Relaxed structures: HfS2

In HfS2, every S atom was replaced by Se or Te. Each began in the structure of HfS2, and the atoms and the lattice relaxed within its symmetry.

HfSe2 (P-3m1), held on the lattice of HfS2, relaxed in PBE+D3(BJ) (VASP):
{"group": "P-3m1", "cell": {"a": 3.598, "c": 5.755}, "sites": [["Hf", "1a", 0, 0, 0], ["Se", "2d", "1/3", "2/3", 0.2796]]}
